Fe5Co3PtNi (Amm2)

The starting structure is that of CoFe (Pm-3m), with 1/5 of the Co replaced by Pt and 1/5 of the Co replaced by Ni in one ordered arrangement.

PBEsol: plane-wave DFT (VASP), gave the structure
PET-OMat-S: machine-learned potential, relaxed for itself
LDA (VWN): all-electron DFT (FLEUR), at the PBEsol geometry

Computing times, on virtual CPUs of a shared server
Method | k-points | One run
PBEsol (VASP) | 10×9×9 | not given
LDA (VWN) (FLEUR) | 10×9×9 | 52 min on 8 CPUs
PET-OMat-S | n/a | under 1 s on 1 CPU
One run is the wall time to compute the 10-atom cell from scratch, at fixed geometry with those k-points, plus any analysis of its bands, orbitals and charges, which differs between methods.

The density of states is a broadened average over interpolated bands, and can be 20% or more from the value at the Fermi level itself. The spins were started parallel, and another order may lie lower. The k-mesh alone can make changes of about 3% in the density of states, so its trend here is hardly resolved.

{"space_group": "Amm2 (No. 38)", "abc_angstrom": [3.552, 3.624, 17.586], "angles": [90, 90, 90], "sites": [["Fe", "2a", 0, 0, 0.9988], ["Fe", "2a", 0, 0, 0.3935], ["Fe", "2a", 0, 0, 0.798], ["Fe", "2a", 0, 0, 0.2026], ["Fe", "2a", 0, 0, 0.6072], ["Co", "2b", 0.5, 0, 0.8945], ["Co", "2b", 0.5, 0, 0.298], ["Co", "2b", 0.5, 0, 0.7023], ["Ni", "2b", 0.5, 0, 0.1044], ["Pt", "2b", 0.5, 0, 0.5005]]}

Formation energy (eV/atom): PBEsol gives −0.011, PET-OMat-S gives −0.032
Spin moment per atom (μB): PBEsol gives 1.81, LDA (VWN) gives 1.72
Volume per atom (Å³): PBEsol gives 11.32, PET-OMat-S gives 11.82
Bulk modulus (GPa): PET-OMat-S gives 155
Density of states at E_F (states/eV per atom): PBEsol gives 1.05, LDA (VWN) gives 1.24

It has no band gap in PBEsol, and the states at the Fermi level are mainly Fe d and Co d. The force field EAM has no result, as it relaxes the parent to another structure.

At 0 K, PET-OMat-S finds no imaginary vibration in a supercell of 40 atoms.